Relaxed structures: Sr6AlGaN6

In Sr6AlGaN6, one N atom in 12 (next to 1 Ga) was replaced by C, O or Si. All runs used one cell of 28 atoms, in which the atoms and the lattice relaxed.

Sr6AlGaN6 (P-6), relaxed in r2SCAN:
{"group": "P-6", "cell": {"a": 7.585, "c": 5.389}, "sites": [["Al", "1b", 0, 0, 0.5], ["Ga", "1c", "1/3", "2/3", 0], ["N", "3j", 0.0694, 0.4304, 0], ["N", "3k", 0.2559, 0.2288, 0.5], ["Sr", "3j", 0.3076, 0.2609, 0], ["Sr", "3k", 0.0247, 0.4064, 0.5]]}

C substituting for N (next to 1 Ga) in Sr6AlGaN6 (P-6), 1 in 12, spin-polarized, relaxed in r2SCAN:
28
Lattice="7.5943 0.0415 0 -3.7612 6.5804 0 0 0 10.8301" pbc="T T T"
Sr 4.623 4.298 1.275
N 1.862 4.597 1.346
N -1.04 5.925 1.328
Sr 5.149 0.514 1.356
Sr 1.669 1.911 1.358
N -0.742 2.729 1.36
Al 0.023 4.415 1.354
N 4.907 0.592 4.061
N 1.874 1.97 4.061
Ga 3.787 2.149 4.061
Sr -0.766 2.282 4.061
C 4.579 3.935 4.061
Sr 2.154 4.714 4.061
Sr -1.293 6.122 4.061
Sr 5.149 0.514 6.767
Sr 1.669 1.911 6.765
N -0.742 2.729 6.763
Sr 4.623 4.298 6.848
Al 0.023 4.415 6.768
N 1.862 4.597 6.776
N -1.04 5.925 6.795
N 4.922 0.681 9.476
N 1.917 2.045 9.476
Ga 3.813 2.23 9.476
Sr -0.793 2.368 9.476
N 4.602 3.968 9.476
Sr 2.162 4.725 9.476
Sr -1.293 6.149 9.476

C substituting for N (next to 1 Ga) in Sr6AlGaN6 (P-6), 1 in 12, spin-polarized, relaxed in PBE:
28
Lattice="7.6388 0.038 0 -3.7865 6.6186 0 0 0 10.8795" pbc="T T T"
Sr 4.658 4.32 1.286
N -1.052 5.962 1.333
Sr 5.175 0.503 1.36
Sr 1.67 1.927 1.362
N -0.75 2.738 1.367
Al 0.02 4.439 1.362
N 1.876 4.622 1.352
N 4.943 0.589 4.08
N 1.877 1.974 4.08
Ga 3.813 2.166 4.08
Sr -0.771 2.291 4.08
C 4.608 3.966 4.08
Sr 2.167 4.742 4.08
Sr -1.305 6.16 4.08
Sr 5.175 0.503 6.799
Sr 1.67 1.927 6.797
N -0.75 2.738 6.793
Al 0.02 4.439 6.798
N 1.876 4.622 6.808
N -1.052 5.962 6.826
Sr 4.658 4.32 6.873
N 4.959 0.678 9.52
N 1.916 2.049 9.52
Ga 3.834 2.241 9.52
Sr -0.807 2.384 9.52
N 4.627 3.998 9.52
Sr 2.176 4.744 9.52
Sr -1.3 6.187 9.52

O substituting for N (next to 1 Ga) in Sr6AlGaN6 (P-6), 1 in 12, relaxed in r2SCAN:
28
Lattice="7.6028 -0.0004 0 -3.8017 6.6215 0 0 0 10.7056" pbc="T T T"
Sr 5.187 0.479 1.323
Sr 1.62 1.87 1.318
Sr 4.596 4.25 1.3
N -0.786 2.745 1.373
Al -0.001 4.419 1.373
N 1.84 4.588 1.367
N -1.083 5.918 1.372
N 4.943 0.684 4.015
N 1.943 2.068 4.015
Ga 3.796 2.142 4.015
Sr -0.741 2.35 4.015
O 4.565 3.911 4.015
Sr 2.186 4.768 4.015
Sr -1.381 6.138 4.015
Sr 5.187 0.479 6.707
Sr 1.62 1.87 6.711
N -0.786 2.745 6.656
Sr 4.596 4.25 6.729
Al -0.001 4.419 6.656
N 1.84 4.588 6.662
N -1.083 5.918 6.657
N 4.901 0.656 9.367
N 1.897 2.027 9.367
Ga 3.794 2.208 9.367
Sr -0.815 2.381 9.367
N 4.584 3.949 9.367
Sr 2.152 4.728 9.367
Sr -1.355 6.148 9.367

O substituting for N (next to 1 Ga) in Sr6AlGaN6 (P-6), 1 in 12, relaxed in PBE:
28
Lattice="7.6486 0.0036 0 -3.8212 6.6603 0 0 0 10.7694" pbc="T T T"
Sr 5.214 0.476 1.33
Sr 1.628 1.892 1.324
Sr 4.637 4.281 1.301
N -0.787 2.756 1.381
Al 0.002 4.447 1.383
N 1.86 4.622 1.374
N -1.093 5.958 1.38
N 4.986 0.686 4.039
N 1.942 2.066 4.039
Ga 3.817 2.154 4.039
Sr -0.75 2.368 4.039
O 4.583 3.958 4.039
Sr 2.192 4.783 4.039
Sr -1.377 6.176 4.039
Sr 5.214 0.476 6.747
N -0.787 2.756 6.696
Al 0.002 4.447 6.695
N 1.86 4.622 6.703
N -1.093 5.958 6.697
Sr 1.628 1.892 6.753
Sr 4.637 4.281 6.776
N 4.942 0.658 9.423
N 1.901 2.035 9.423
Ga 3.819 2.223 9.423
Sr -0.823 2.396 9.423
N 4.614 3.985 9.423
Sr 2.168 4.752 9.423
Sr -1.352 6.19 9.423

Si substituting for N (next to 1 Ga) in Sr6AlGaN6 (P-6), 1 in 12, spin-polarized, relaxed in r2SCAN:
28
Lattice="7.8006 0.1781 0 -3.745 6.646 0 0 0 10.8567" pbc="T T T"
Sr 4.859 4.529 1.122
Sr 5.265 0.538 1.339
Sr 1.751 2.012 1.327
N -0.69 2.778 1.298
Al 0.053 4.485 1.343
N 1.896 4.681 1.325
N -0.963 6.029 1.266
N 5.022 0.717 4.071
Sr -0.644 2.084 4.071
N 2.018 2.106 4.071
Ga 3.922 2.271 4.071
Si 4.965 4.358 4.071
Sr 2.052 4.78 4.071
Sr -1.056 6.382 4.071
Sr 5.265 0.538 6.803
Sr 1.751 2.012 6.815
N -0.69 2.778 6.845
Al 0.053 4.485 6.799
N 1.896 4.681 6.818
N -0.963 6.029 6.876
Sr 4.859 4.529 7.02
N 5.08 0.776 9.5
N 2.07 2.124 9.5
Sr -0.808 2.348 9.5
Ga 3.966 2.32 9.5
N 4.734 4.07 9.5
Sr 2.238 4.779 9.5
Sr -1.121 6.318 9.5

Si substituting for N (next to 1 Ga) in Sr6AlGaN6 (P-6), 1 in 12, spin-polarized, relaxed in PBE:
28
Lattice="7.8225 0.1782 0 -3.7566 6.6979 0 0 0 10.9159" pbc="T T T"
Sr 4.875 4.575 1.12
Sr 1.761 2.048 1.338
N -0.686 2.81 1.309
N 1.918 4.725 1.328
N -0.967 6.087 1.267
Sr 5.275 0.53 1.351
Al 0.058 4.531 1.352
N 5.041 0.676 4.093
Sr -0.652 2.107 4.093
N 1.995 2.095 4.093
Ga 3.932 2.256 4.093
Si 4.956 4.356 4.093
Sr 2.068 4.805 4.093
Sr -1.083 6.417 4.093
Sr 5.275 0.53 6.836
Sr 1.761 2.048 6.849
Al 0.058 4.531 6.835
N -0.686 2.81 6.878
N 1.918 4.725 6.859
N -0.967 6.087 6.92
Sr 4.875 4.575 7.067
N 5.107 0.782 9.551
N 2.06 2.14 9.551
Ga 3.978 2.339 9.551
Sr -0.812 2.377 9.551
N 4.745 4.109 9.551
Sr 2.241 4.81 9.551
Sr -1.119 6.385 9.551
